NaK2I3 (P-3m1)

This crystal was built from RbK2I3 (P-3m1) by replacing Rb by Na.

Structure relaxed by r2SCAN in our DFT code. Also run on that structure: the hybrid DSH (VASP). Relaxed separately: PBEsol (our DFT code) and the machine-learned potential PET-OMat-S.

Computing times, on virtual CPUs of a shared AMD EPYC server
Method | k-points | One run
r2SCAN (our DFT code) | 6×6×2 | 21 s on 1 CPU
PBEsol (our DFT code) | 6×6×2 | 10 s on 1 CPU
SCAN (GPAW) | 6×6×2 | not given
HSE06 (VASP) | 3×3×1 | not given
DSH (VASP) | 3×3×1 | not given
HSE06+BSE (VASP) | 6×6×2 | not given
PET-OMat-S | n/a | under 1 s on 1 CPU
One run is the wall time to compute the 6-atom cell from scratch, at fixed geometry with those k-points, plus any analysis of its bands, orbitals and charges, which differs between methods. One run of DSH (VASP) leaves out the run for its permittivity. The time of a method with +BSE in its name includes its semilocal bands and screening, but not the run whose gap it borrows.

Spin-orbit coupling is left out of the properties listed below, though the crystal holds I. The formation energy's elemental references include the I2 molecule. DSH is the doubly screened hybrid on PBE, with full exact exchange at short range, a share 1/ε∞ at long range, and a range that follows from the valence electrons' density. By the cell's electronic permittivity in r2SCAN, 1/ε∞ is 35.0%.

Property | r2SCAN | PBEsol | PET-OMat-S | DSH
Band gap (eV) | 4.47 | 3.73 | n/a | 6.40
Formation energy (eV/atom) | −1.743 | −1.552 | −1.515 | n/a
Volume per atom (Å³) | 40.76 | 39.38 | 42.28 | n/a
Mean static permittivity | 5.7 | 6.1 | n/a | n/a
Bulk modulus (GPa) | n/a | 14 | 12 | n/a
Harmonic-mean electron mass (m_e) | 0.323 | 0.300 | n/a | n/a
Harmonic-mean hole mass (m_e) | 1.09 | 0.96 | n/a | n/a
Long-wavelength refractive index | 1.69 | 1.77 | n/a | n/a
Shear modulus (GPa) | n/a | 7 | 6 | n/a
Debye temperature from elasticity (K) | n/a | 138 | 134 | n/a
Highest TO phonon at Γ (cm⁻¹) | 149 | 149 | 139 | n/a

In r2SCAN the gap is direct; the valence edge is mainly I p. Excitons were added by the Bethe-Salpeter equation (HSE06+BSE, in VASP), on PBEsol bands moved rigidly to the gap of HSE06. The equation's k-mesh and limited bands can put its refractive index 5% off, or 10% near the absorption edge. HSE06's gap is often 1 to 3 eV too narrow in a wide-gap crystal, and about 1 eV in a thin film, which puts the excitons too low by as much, and an index up to 15% too high. In HSE06+BSE, the mean refractive index at 589 nm is 1.99.

At 0 K, r2SCAN finds no imaginary vibration at the zone centre.

Trigonal, P-3m1 (No. 164), with a = 4.846 Å, c = 12.026 Å
K 2d (1/3, 2/3, 0.3236)
Na 1a (0, 0, 0)
I 1b (0, 0, 1/2), 2d (2/3, 1/3, 0.1463)

K has 6 I at 3.51 to 3.52 Å; Na has 6 I at 3.31 Å.